Relaxed structures: ScGa2AlO6

In ScGa2AlO6 at 3 GPa, every Sc atom was replaced by Gd or Lu. Each began in the structure of ScGa2AlO6, and the atoms and the lattice relaxed at 3 GPa within its symmetry.

GdGa2AlO6 (Cm), at 3 GPa, spin-polarized, relaxed in PBE (VASP):
{"group": "Cm", "cell": {"a": 11.012, "b": 3.376, "c": 6.985, "beta": 107.59}, "sites": [["Al", "2a", 0.0722, 0, 0.817], ["Ga", "2a", 0.1281, 0.5, 0.4702], ["Ga", "2a", 0.3522, 0, 0.6571], ["Gd", "2a", 0.345, 0.5, 0.1439], ["O", "2a", 0.0327, 0.5, 0.703], ["O", "2a", 0.171, 0, 0.6151], ["O", "2a", 0.204, 0, 0.0308], ["O", "2a", 0.3014, 0.5, 0.4563], ["O", "2a", 0.4066, 0.5, 0.8468], ["O", "2a", 0.4868, 0, 0.2597]]}
